Relaxed structures: In5GaAs2Bi4

In In5GaAs2Bi4, every As atom was replaced by N or P. Each began in the structure of In5GaAs2Bi4, and the atoms and the lattice relaxed within its symmetry.

In5GaAs2Bi4 (C2), relaxed in vdW-DF2 (VASP):
{"group": "C2", "cell": {"a": 15.191, "b": 6.795, "c": 9.522, "beta": 108.32}, "sites": [["As", "4c", 0.0007, 0.0973, 0.7606], ["Bi", "4c", 0.1605, 0.5628, 0.0799], ["Bi", "4c", 0.1671, 0.585, 0.5845], ["Ga", "2a", 0, 0.3045, 0], ["In", "2b", 0, 0.3141, 0.5], ["In", "4c", 0.1522, 0.8481, 0.3206], ["In", "4c", 0.1527, 0.8475, 0.8327]]}

In5GaAs2Bi4 (C2), relaxed in r2SCAN+SOC (our DFT code):
{"group": "C2", "cell": {"a": 14.505, "b": 6.486, "c": 9.119, "beta": 108.29}, "sites": [["As", "4c", 0.0007, 0.0988, 0.7615], ["Bi", "4c", 0.1595, 0.5623, 0.0791], ["Bi", "4c", 0.1661, 0.5858, 0.5833], ["Ga", "2a", 0, 0.3023, 0], ["In", "2b", 0, 0.3095, 0.5], ["In", "4c", 0.1528, 0.8492, 0.3199], ["In", "4c", 0.153, 0.8479, 0.8326]]}

In5GaN2Bi4 (C2), relaxed in PBEsol (our DFT code):
{"group": "C2", "cell": {"a": 14.347, "b": 6.802, "c": 6.73, "beta": 103.62}, "sites": [["Bi", "4c", 0.1441, 0.5262, 0.073], ["Bi", "4c", 0.1584, 0.55, 0.5828], ["Ga", "2a", 0, 0.2325, 0], ["In", "2b", 0, 0.2648, 0.5], ["In", "4c", 0.1346, 0.9184, 0.3077], ["In", "4c", 0.1426, 0.9313, 0.8342], ["N", "4c", 0.0014, 0.0755, 0.7605]]}

In5GaN2Bi4 (C2), relaxed in r2SCAN+SOC (our DFT code):
{"group": "C2", "cell": {"a": 14.419, "b": 6.812, "c": 6.877, "beta": 103.5}, "sites": [["Bi", "4c", 0.1485, 0.5113, 0.0777], ["Bi", "4c", 0.1561, 0.5642, 0.5724], ["Ga", "2a", 0, 0.2313, 0], ["In", "2b", 0, 0.2652, 0.5], ["In", "4c", 0.1372, 0.9255, 0.2876], ["In", "4c", 0.1377, 0.9203, 0.8462], ["N", "4c", 0.0007, 0.0804, 0.7582]]}

In5GaN2Bi4 (C2), relaxed in HSE06 (our DFT code):
{"group": "C2", "cell": {"a": 14.697, "b": 6.637, "c": 6.776, "beta": 103.23}, "sites": [["Bi", "4c", 0.1498, 0.5204, 0.0744], ["Bi", "4c", 0.1612, 0.546, 0.5825], ["Ga", "2a", 0, 0.2377, 0], ["In", "2b", 0, 0.27, 0.5], ["In", "4c", 0.1329, 0.9207, 0.304], ["In", "4c", 0.1395, 0.9331, 0.8327], ["N", "4c", 0.0011, 0.076, 0.7603]]}

In5GaP2Bi4 (C2), relaxed in PBEsol (our DFT code):
{"group": "C2", "cell": {"a": 14.26, "b": 6.372, "c": 8.918, "beta": 108.21}, "sites": [["Bi", "4c", 0.1601, 0.5585, 0.0795], ["Bi", "4c", 0.1666, 0.5854, 0.5836], ["Ga", "2a", 0, 0.2932, 0], ["In", "2b", 0, 0.3033, 0.5], ["In", "4c", 0.1478, 0.8528, 0.8312], ["In", "4c", 0.1482, 0.8542, 0.3164], ["P", "4c", 0.0005, 0.1008, 0.7622]]}

In5GaP2Bi4 (C2), relaxed in vdW-DF2 (VASP):
{"group": "C2", "cell": {"a": 14.999, "b": 6.714, "c": 9.347, "beta": 108.17}, "sites": [["Bi", "4c", 0.1602, 0.5599, 0.0793], ["Bi", "4c", 0.1673, 0.585, 0.5846], ["Ga", "2a", 0, 0.2925, 0], ["In", "2b", 0, 0.3065, 0.5], ["In", "4c", 0.1474, 0.8539, 0.3169], ["In", "4c", 0.1479, 0.8543, 0.831], ["P", "4c", 0.0006, 0.0975, 0.7622]]}

In5GaP2Bi4 (C2), relaxed in r2SCAN+SOC (our DFT code):
{"group": "C2", "cell": {"a": 14.347, "b": 6.413, "c": 8.985, "beta": 108.21}, "sites": [["Bi", "4c", 0.1593, 0.5597, 0.0789], ["Bi", "4c", 0.1658, 0.5858, 0.5832], ["Ga", "2a", 0, 0.292, 0], ["In", "2b", 0, 0.3019, 0.5], ["In", "4c", 0.1487, 0.8533, 0.8314], ["In", "4c", 0.1489, 0.8545, 0.3169], ["P", "4c", 0.0006, 0.0998, 0.7628]]}

In5GaP2Bi4 (C2), relaxed in HSE06 (our DFT code):
{"group": "C2", "cell": {"a": 14.316, "b": 6.38, "c": 8.978, "beta": 108.24}, "sites": [["Bi", "4c", 0.1598, 0.5609, 0.0791], ["Bi", "4c", 0.1663, 0.5858, 0.5835], ["Ga", "2a", 0, 0.2944, 0], ["In", "2b", 0, 0.3045, 0.5], ["In", "4c", 0.1489, 0.8529, 0.3174], ["In", "4c", 0.1489, 0.852, 0.8309], ["P", "4c", 0.0005, 0.099, 0.7619]]}

In5GaP2Bi4 (C2), held on the lattice of In5GaAs2Bi4, relaxed in r2SCAN (our DFT code):
{"group": "C2", "cell": {"a": 14.489, "b": 6.46, "c": 9.117, "beta": 108.32}, "sites": [["Bi", "4c", 0.1595, 0.5611, 0.079], ["Bi", "4c", 0.1664, 0.5867, 0.5837], ["Ga", "2a", 0, 0.2932, 0], ["In", "2b", 0, 0.3051, 0.5], ["In", "4c", 0.1485, 0.8527, 0.3171], ["In", "4c", 0.1487, 0.8518, 0.8312], ["P", "4c", 0.0006, 0.0985, 0.7628]]}

In5GaP2Bi4 (C2), held on the lattice of In5GaAs2Bi4, relaxed in PBEsol (our DFT code):
{"group": "C2", "cell": {"a": 14.42, "b": 6.441, "c": 9.058, "beta": 108.32}, "sites": [["Bi", "4c", 0.1598, 0.5602, 0.0793], ["Bi", "4c", 0.1668, 0.5861, 0.5839], ["Ga", "2a", 0, 0.2924, 0], ["In", "2b", 0, 0.3041, 0.5], ["In", "4c", 0.148, 0.8534, 0.3168], ["In", "4c", 0.1482, 0.8526, 0.8311], ["P", "4c", 0.0006, 0.0995, 0.7623]]}

In5GaP2Bi4 (C2), held on the lattice of In5GaAs2Bi4, relaxed in r2SCAN+SOC (our DFT code):
{"group": "C2", "cell": {"a": 14.505, "b": 6.486, "c": 9.119, "beta": 108.29}, "sites": [["Bi", "4c", 0.1591, 0.561, 0.0788], ["Bi", "4c", 0.166, 0.5865, 0.5835], ["Ga", "2a", 0, 0.2911, 0], ["In", "2b", 0, 0.3026, 0.5], ["In", "4c", 0.1486, 0.854, 0.3171], ["In", "4c", 0.1489, 0.8531, 0.8313], ["P", "4c", 0.0006, 0.0986, 0.7629]]}

In5GaP2Bi4 (C2), held on the lattice of In5GaAs2Bi4, relaxed in HSE06 (our DFT code):
{"group": "C2", "cell": {"a": 14.474, "b": 6.456, "c": 9.107, "beta": 108.32}, "sites": [["Bi", "4c", 0.1597, 0.5622, 0.0791], ["Bi", "4c", 0.1664, 0.5864, 0.5836], ["Ga", "2a", 0, 0.2942, 0], ["In", "2b", 0, 0.3056, 0.5], ["In", "4c", 0.1487, 0.8523, 0.3177], ["In", "4c", 0.149, 0.8515, 0.8309], ["P", "4c", 0.0006, 0.0977, 0.7619]]}
